Relaxed structures: Se

Biaxial strain was applied to pure Se in the (0001) plane. Positive strain is tensile. The atoms and the rest of the lattice relaxed, so that the only stress is the imposed one.

Se (P3121), relaxed in PBEsol+D3(BJ) (GPAW):
{"group": "P3_121", "cell": {"a": 3.867, "c": 5.146}, "sites": [["Se", "3a", 0, 0.2631, "2/3"]]}

Se (P3121), -3% biaxial strain in the (0001) plane, relaxed in PBE+D3(BJ) (our DFT code):
{"group": "P3_121", "cell": {"a": 3.944, "c": 5.22}, "sites": [["Se", "3a", 0, 0.254, "2/3"]]}

Se (P3121), -3% biaxial strain in the (0001) plane, relaxed in PBEsol+D3(BJ) (GPAW):
{"group": "P3_121", "cell": {"a": 3.751, "c": 5.248}, "sites": [["Se", "3a", 0, 0.2695, "2/3"]]}

Se (P3121), -3% biaxial strain in the (0001) plane, relaxed in r2SCAN+rVV10 (VASP):
{"group": "P3_121", "cell": {"a": 4.172, "c": 5.116}, "sites": [["Se", "3a", 0, 0.234, "2/3"]]}

Se (P3121), -1.5% biaxial strain in the (0001) plane, relaxed in PBE+D3(BJ) (our DFT code):
{"group": "P3_121", "cell": {"a": 4.005, "c": 5.174}, "sites": [["Se", "3a", 0, 0.2507, "2/3"]]}

Se (P3121), -1.5% biaxial strain in the (0001) plane, relaxed in PBEsol+D3(BJ) (GPAW):
{"group": "P3_121", "cell": {"a": 3.809, "c": 5.197}, "sites": [["Se", "3a", 0, 0.2662, "2/3"]]}

Se (P3121), -1.5% biaxial strain in the (0001) plane, relaxed in r2SCAN+rVV10 (VASP):
{"group": "P3_121", "cell": {"a": 4.236, "c": 5.075}, "sites": [["Se", "3a", 0, 0.2312, "2/3"]]}

Se (P3121), +1.5% biaxial strain in the (0001) plane, relaxed in PBE+D3(BJ) (our DFT code):
{"group": "P3_121", "cell": {"a": 4.127, "c": 5.09}, "sites": [["Se", "3a", 0, 0.2441, "2/3"]]}

Se (P3121), +1.5% biaxial strain in the (0001) plane, relaxed in PBEsol+D3(BJ) (GPAW):
{"group": "P3_121", "cell": {"a": 3.925, "c": 5.097}, "sites": [["Se", "3a", 0, 0.2598, "2/3"]]}

Se (P3121), +3% biaxial strain in the (0001) plane, relaxed in PBE+D3(BJ) (our DFT code):
{"group": "P3_121", "cell": {"a": 4.188, "c": 5.053}, "sites": [["Se", "3a", 0, 0.2408, "2/3"]]}

Se (P3121), +3% biaxial strain in the (0001) plane, relaxed in PBEsol+D3(BJ) (GPAW):
{"group": "P3_121", "cell": {"a": 3.983, "c": 5.049}, "sites": [["Se", "3a", 0, 0.2566, "2/3"]]}

Se (P3121), +3% biaxial strain in the (0001) plane, other dimensions held, relaxed in PBE+D3(BJ) (our DFT code):
{"group": "P3_121", "cell": {"a": 4.188, "c": 5.13}, "sites": [["Se", "3a", 0, 0.2381, "2/3"]]}

Se (P3121), +3% biaxial strain in the (0001) plane, other dimensions held, relaxed in PBEsol+D3(BJ) (GPAW):
{"group": "P3_121", "cell": {"a": 3.983, "c": 5.147}, "sites": [["Se", "3a", 0, 0.2529, "2/3"]]}

Se (P3121), +3% biaxial strain in the (0001) plane, other dimensions held, relaxed in r2SCAN+rVV10 (VASP):
{"group": "P3_121", "cell": {"a": 4.43, "c": 5.038}, "sites": [["Se", "3a", 0, 0.2207, "2/3"]]}
